Relaxed structures from a DFT study of Zr on C's site in SiC (F-43m); neutral, Zr relaxed off the site, like an interstitial beside a vacancy

They can include metastable forms, forms that only their symmetry keeps from distorting, and reference structures, such as a clean host or a free molecule. Many lattices were held, and may come from another functional.

A supercell with the defect (31 C, 32 Si and 1 Zr atoms), relaxed in r2SCAN:
64
Lattice="0 8.7081 0 -8.7081 0 0 0 0 8.7081" pbc="T T T"
Si -4.316 0.013 0.014
Si -4.31 4.397 0.004
Si -6.543 6.494 0.014
Si -2.219 6.488 0.004
Zr -7.035 0.503 0.505
C -3.252 1.096 1.097
C -1.08 3.258 1.08
C -5.354 3.358 1.135
C -7.626 5.43 1.097
C -3.261 5.439 1.109
C -1.18 7.532 1.135
C -5.41 7.588 1.125
Si -8.614 2.084 2.085
Si -4.329 2.189 2.189
Si -2.157 4.334 2.174
Si -6.527 4.357 2.207
Si -4.34 6.518 2.21
Si -0.011 6.507 2.189
Si -2.179 8.705 2.207
Si -6.295 8.472 2.604
C -1.08 1.079 3.258
C -7.609 3.258 3.258
C -3.248 3.267 3.268
C -5.438 5.438 3.288
C -1.089 5.426 3.268
C -3.26 7.616 3.288
C -5.354 1.134 3.359
C -7.664 7.532 3.359
Si -2.157 2.173 4.335
Si -8.704 4.334 4.335
Si -4.31 0.003 4.397
Si -6.527 2.206 4.358
Si -4.341 4.351 4.352
Si -6.534 6.488 4.397
Si -2.173 6.519 4.352
Si -0.028 8.705 4.358
C -7.626 1.096 5.43
C -3.261 1.109 5.44
C -5.438 3.287 5.439
C -1.09 3.267 5.427
C -7.639 5.439 5.44
C -3.267 5.445 5.446
C -1.109 7.616 5.439
C -5.442 7.62 5.458
Si -6.543 0.013 6.495
Si -2.218 0.003 6.489
Si -4.34 2.209 6.519
Si -0.01 2.189 6.508
Si -6.534 4.397 6.489
Si -2.173 4.351 6.52
Si -4.356 6.534 6.535
Si -0.031 6.518 6.519
C -1.18 1.134 7.532
C -7.664 3.359 7.532
C -5.411 1.124 7.589
C -3.26 3.287 7.616
C -1.109 5.438 7.616
C -5.442 5.457 7.621
C -7.654 7.588 7.589
C -3.279 7.62 7.621
Si -6.296 2.602 8.475
Si -0.425 8.471 8.472
Si -2.179 2.206 8.706
Si -0.028 4.357 8.706

A supercell with the defect (107 C, 108 Si and 1 Zr atoms), relaxed in r2SCAN:
216
Lattice="0 13.0622 0 -13.0622 0 0 0 0 13.0622" pbc="T T T"
Si -8.665 0.015 0.015
Si -6.516 6.55 -0.001
Si -8.705 8.71 0.009
Si -4.373 8.693 -0.001
Si -10.9 10.843 0.015
Si -6.533 10.882 0.009
Zr -11.391 0.506 0.506
C -7.606 1.101 1.101
C -3.262 1.083 1.083
C -5.437 3.271 1.091
C -1.08 3.257 1.067
C -9.69 3.373 1.129
C -11.969 5.439 1.083
C -3.263 5.44 1.088
C -7.583 5.481 1.095
C -9.795 7.621 1.092
C -5.44 7.617 1.093
C -1.094 7.613 1.091
C -11.986 9.783 1.101
C -7.614 9.791 1.102
C -3.304 9.759 1.095
C -9.766 11.942 1.129
C -1.196 11.867 1.129
C -5.444 11.972 1.092
Si -12.97 2.085 2.085
Si -8.678 2.194 2.194
Si -4.347 2.177 2.177
Si -2.16 4.337 2.164
Si -10.877 4.369 2.197
Si -6.516 4.365 2.182
Si -8.698 6.54 2.184
Si -4.349 6.526 2.177
Si 0 6.524 2.177
Si -10.883 8.696 2.191
Si -6.524 8.701 2.186
Si -2.188 8.694 2.182
Si -8.692 10.869 2.215
Si -4.363 10.875 2.184
Si -0.017 10.855 2.194
Si -6.519 13.06 2.191
Si -2.192 13.055 2.197
Si -10.649 12.827 2.615
C -5.437 1.09 3.271
C -1.08 1.067 3.257
C -11.953 3.257 3.257
C -7.601 3.278 3.278
C -3.255 3.259 3.259
C -5.432 5.443 3.27
C -1.082 5.432 3.259
C -9.787 5.457 3.277
C -11.976 7.613 3.271
C -7.611 7.619 3.275
C -3.266 7.609 3.27
C -9.792 9.772 3.286
C -5.442 9.788 3.275
C -1.101 9.778 3.278
C -7.596 11.969 3.286
C -3.28 11.963 3.277
C -9.69 1.129 3.373
C -12.014 11.867 3.373
Si -2.16 2.165 4.337
Si -13.049 4.337 4.337
Si -4.342 4.35 4.35
Si -2.173 6.519 4.35
Si -10.877 2.197 4.369
Si -6.516 2.182 4.365
Si -8.701 4.362 4.362
Si -10.882 6.533 4.364
Si -6.522 6.529 4.358
Si -8.699 8.695 4.369
Si -4.352 8.7 4.358
Si -0.005 8.694 4.365
Si -10.88 10.82 4.416
Si -6.518 10.876 4.369
Si -2.185 10.878 4.362
Si -8.642 13.057 4.416
Si -4.356 13.059 4.364
Si -0.02 13.055 4.369
C -11.969 1.083 5.439
C -3.263 1.088 5.44
C -5.432 3.27 5.443
C -1.082 3.259 5.432
C -11.973 5.44 5.44
C -7.612 5.447 5.447
C -3.262 5.438 5.439
C -5.44 7.617 5.447
C -1.093 7.609 5.443
C -3.27 9.789 5.447
C -7.583 1.094 5.481
C -9.787 3.276 5.457
C -9.793 7.618 5.455
C -11.98 9.759 5.481
C -7.616 9.793 5.453
C -9.787 11.964 5.46
C -5.441 11.97 5.455
C -1.1 11.963 5.457
Si -6.516 -0.001 6.55
Si -8.698 2.184 6.54
Si -4.349 2.177 6.526
Si 0 2.177 6.524
Si -2.173 4.35 6.519
Si -10.882 4.364 6.533
Si -6.522 4.358 6.529
Si -8.702 6.534 6.534
Si -4.35 6.528 6.527
Si 0 6.526 6.526
Si -10.884 8.693 6.55
Si -6.528 8.705 6.536
Si -2.181 8.7 6.529
Si -8.702 10.879 6.547
Si -4.357 10.879 6.534
Si -0.007 10.875 6.54
Si -10.883 13.06 6.535
Si -2.187 13.059 6.533
C -9.795 1.092 7.621
C -5.44 1.093 7.617
C -1.094 1.09 7.614
C -11.976 3.271 7.614
C -7.611 3.275 7.619
C -3.266 3.27 7.609
C -5.44 5.447 7.617
C -1.093 5.443 7.609
C -9.793 5.454 7.618
C -11.979 7.617 7.617
C -7.619 7.624 7.624
C -3.27 7.617 7.617
C -9.798 9.796 7.63
C -5.447 9.796 7.624
C -1.098 9.788 7.619
C -11.977 11.972 7.621
C -7.619 11.975 7.63
C -3.278 11.97 7.618
Si -8.705 0.009 8.71
Si -4.373 -0.001 8.693
Si -10.883 2.191 8.696
Si -6.524 2.186 8.701
Si -2.188 2.182 8.693
Si -8.699 4.369 8.695
Si -4.352 4.358 8.699
Si -0.005 4.365 8.693
Si -6.528 6.536 8.705
Si -2.181 6.529 8.699
Si -10.884 6.55 8.693
Si -8.707 8.712 8.712
Si -4.359 8.705 8.705
Si -0.009 8.701 8.701
Si -10.894 10.882 8.71
Si -6.535 10.884 8.712
Si -2.192 10.876 8.695
Si -0.014 13.06 8.696
C -11.986 1.101 9.783
C -7.614 1.102 9.791
C -3.304 1.094 9.76
C -9.792 3.286 9.773
C -5.442 3.275 9.788
C -1.101 3.278 9.778
C -3.27 5.447 9.789
C -11.98 5.481 9.76
C -7.616 5.453 9.793
C -9.798 7.629 9.796
C -5.447 7.624 9.796
C -1.098 7.619 9.788
C -11.987 9.791 9.791
C -7.626 9.803 9.803
C -3.276 9.793 9.793
C -9.8 11.977 9.803
C -5.452 11.975 9.796
C -1.109 11.969 9.773
Si -10.9 0.015 10.842
Si -10.88 4.416 10.819
Si -2.239 13.057 10.819
Si -6.533 0.009 10.882
Si -8.692 2.216 10.869
Si -4.363 2.184 10.875
Si -0.017 2.194 10.855
Si -6.518 4.369 10.876
Si -2.185 4.362 10.878
Si -8.702 6.548 10.879
Si -4.357 6.534 10.879
Si -0.007 6.54 10.875
Si -10.894 8.71 10.882
Si -6.535 8.712 10.884
Si -2.192 8.695 10.876
Si -8.714 10.892 10.891
Si -4.37 10.879 10.879
Si -0.038 10.869 10.869
C -9.766 1.129 11.943
C -1.196 1.129 11.867
C -12.014 3.373 11.867
C -12.014 11.942 11.943
C -5.444 1.092 11.972
C -7.596 3.286 11.969
C -3.28 3.276 11.964
C -9.787 5.46 11.964
C -5.441 5.454 11.97
C -1.1 5.457 11.964
C -11.977 7.621 11.972
C -7.619 7.629 11.975
C -3.278 7.618 11.97
C -9.8 9.802 11.977
C -5.452 9.796 11.975
C -1.109 9.772 11.969
C -7.626 11.977 11.977
C -3.283 11.964 11.964
Si -10.649 2.616 12.827
Si -0.438 12.827 12.827
Si -6.519 2.191 13.06
Si -2.192 2.197 13.054
Si -8.642 4.416 13.057
Si -4.356 4.364 13.059
Si -0.02 4.369 13.054
Si -10.883 6.535 13.06
Si -2.187 6.533 13.059
Si -0.014 8.696 13.06
Si -2.239 10.82 13.057
Si -4.358 13.06 13.06

A supercell with the defect (31 C, 32 Si and 1 Zr atoms), relaxed in HSE06 with r2SCAN's correction to the forces for the k-mesh:
64
Lattice="0 8.6873 0 -8.6873 0 0 0 0 8.6873" pbc="T T T"
Si -4.309 0.014 0.011
Si -4.3 4.388 0.001
Si -6.529 6.481 0.01
Si -2.216 6.473 0.001
Zr -7.013 0.496 0.493
C -3.247 1.092 1.092
C -1.077 3.246 1.076
C -5.343 3.351 1.131
C -7.611 5.416 1.092
C -3.256 5.425 1.106
C -1.181 7.512 1.13
C -5.404 7.572 1.125
Si -8.589 2.074 2.07
Si -4.321 2.184 2.181
Si -6.513 4.348 2.198
Si -2.151 4.324 2.165
Si -4.331 6.503 2.201
Si -0.012 6.493 2.18
Si -2.175 8.685 2.198
Si -6.285 8.458 2.594
C -1.078 1.077 3.246
C -7.595 3.246 3.246
C -3.243 3.259 3.259
C -5.429 5.425 3.278
C -1.09 5.412 3.258
C -7.649 7.512 3.349
C -3.256 7.598 3.278
C -5.343 1.13 3.351
Si -6.513 2.202 4.344
Si -2.151 2.169 4.32
Si -8.684 4.324 4.319
Si -4.332 4.341 4.337
Si -2.169 6.505 4.337
Si -0.029 8.685 4.343
Si -4.3 0.006 4.385
Si -6.52 6.473 4.384
C -7.611 1.092 5.416
C -3.256 1.107 5.424
C -5.429 3.279 5.425
C -1.09 3.259 5.411
C -7.625 5.425 5.424
C -3.263 5.431 5.431
C -5.433 7.602 5.442
C -1.11 7.598 5.425
Si -6.53 0.014 6.477
Si -2.216 0.006 6.468
Si -4.332 2.206 6.5
Si -0.012 2.184 6.489
Si -2.169 4.341 6.501
Si -6.52 4.388 6.469
Si -4.347 6.52 6.516
Si -0.033 6.503 6.499
C -1.182 1.13 7.511
C -7.65 3.351 7.511
C -5.404 1.125 7.572
C -3.256 3.279 7.597
C -5.433 5.443 7.602
C -1.11 5.425 7.597
C -7.644 7.572 7.572
C -3.274 7.602 7.602
Si -6.281 2.601 8.449
Si -0.426 8.458 8.453
Si -2.175 2.201 8.681
Si -0.029 4.348 8.681

A supercell with the defect (31 C, 32 Si and 1 Zr atoms), relaxed in PBEsol with r2SCAN's correction to the forces for the k-mesh:
64
Lattice="0 8.7165 0 -8.7165 0 0 0 0 8.7165" pbc="T T T"
Si -4.31 0 0.011
Si -0.025 4.337 0.011
Si -4.331 4.385 0.001
Si -6.563 6.528 0.023
Si -2.22 6.487 0.002
Zr -6.974 0.705 0.433
C -3.258 1.084 1.102
C -1.1 3.255 1.096
C -7.638 5.426 1.097
C -3.293 5.447 1.118
C -1.178 7.542 1.13
C -5.47 7.637 1.116
C -5.41 3.27 1.153
Si -8.641 2.088 2.101
Si -4.341 2.16 2.205
Si -6.552 4.337 2.2
Si -2.176 4.341 2.182
Si -4.373 6.543 2.199
Si -0.012 6.511 2.187
Si -2.19 8.703 2.208
Si -6.377 8.57 2.559
C -1.083 1.068 3.259
C -7.636 3.255 3.275
C -3.261 3.26 3.272
C -5.46 5.44 3.272
C -1.1 5.43 3.275
C -3.279 7.614 3.291
C -5.361 1.116 3.393
C -7.671 7.542 3.353
Si -2.157 2.171 4.333
Si -4.352 4.357 4.34
Si -6.54 2.205 4.365
Si -0.006 4.341 4.352
Si -6.543 6.487 4.396
Si -2.185 6.521 4.36
Si -4.315 8.704 4.412
Si -0.033 8.703 4.366
C -7.643 1.084 5.434
C -3.255 1.095 5.431
C -5.45 3.291 5.42
C -1.097 3.26 5.436
C -7.659 5.448 5.468
C -3.279 5.44 5.454
C -5.454 7.604 5.458
C -1.115 7.614 5.455
Si -6.551 0 6.486
Si -4.313 2.23 6.488
Si -0.03 2.16 6.517
Si -6.542 4.385 6.506
Si -2.165 4.357 6.528
Si -4.37 6.526 6.546
Si -0.024 6.543 6.548
Si -2.236 8.704 6.491
C -5.372 1.087 7.547
C -1.217 1.116 7.537
C -7.694 3.27 7.586
C -3.244 3.291 7.626
C -1.097 5.44 7.635
C -5.473 5.472 7.648
C -7.657 7.637 7.645
C -3.283 7.604 7.629
Si -6.039 2.75 8.215
Si -0.383 8.57 8.553
Si -2.189 2.205 8.715

A supercell with the defect (31 C, 32 Si and 1 Zr atoms), relaxed in PBEsol with r2SCAN's correction to the forces for the k-mesh:
64
Lattice="0 8.7165 0 -8.7165 0 0 0 0 8.7165" pbc="T T T"
Si -4.321 0.016 0.014
Si -4.314 4.403 0.002
Si -6.551 6.502 0.014
Si -2.222 6.495 0.002
Zr -7.026 0.487 0.489
C -3.255 1.097 1.098
C -1.078 3.255 1.085
C -5.362 3.357 1.14
C -7.636 5.432 1.098
C -3.267 5.444 1.114
C -1.18 7.539 1.14
C -5.423 7.6 1.126
Si -8.611 2.075 2.073
Si -2.18 0 2.209
Si -4.333 2.191 2.189
Si -2.157 4.338 2.176
Si -6.535 4.361 2.209
Si -4.346 6.527 2.212
Si -0.01 6.514 2.189
Si -6.292 8.473 2.613
C -1.078 1.083 3.257
C -7.623 3.255 3.257
C -3.254 3.27 3.272
C -5.446 5.443 3.291
C -1.093 5.431 3.272
C -3.266 7.624 3.291
C -5.362 1.139 3.359
C -7.678 7.539 3.359
Si -2.157 2.178 4.336
Si -8.713 4.338 4.336
Si -4.314 0.004 4.401
Si -0.03 0 4.359
Si -6.535 2.211 4.359
Si -4.346 4.356 4.354
Si -6.539 6.495 4.401
Si -2.175 6.527 4.354
C -7.636 1.097 5.434
C -3.267 1.112 5.446
C -5.446 3.289 5.445
C -1.093 3.27 5.433
C -7.651 5.444 5.446
C -1.112 7.624 5.445
C -3.273 5.45 5.452
C -5.451 7.628 5.463
Si -6.551 0.016 6.5
Si -2.222 0.004 6.493
Si -4.346 2.214 6.525
Si -0.01 2.191 6.512
Si -6.539 4.403 6.493
Si -2.175 4.356 6.525
Si -4.361 6.542 6.54
Si -0.033 6.527 6.525
C -1.18 1.139 7.541
C -7.678 3.357 7.541
C -5.423 1.124 7.602
C -3.266 3.289 7.626
C -1.112 5.443 7.626
C -5.451 5.461 7.63
C -7.663 7.6 7.602
C -3.284 7.628 7.63
Si -6.292 2.615 8.471
Si -0.434 8.473 8.471
Si -2.18 2.211 8.714
Si -0.03 4.361 8.714
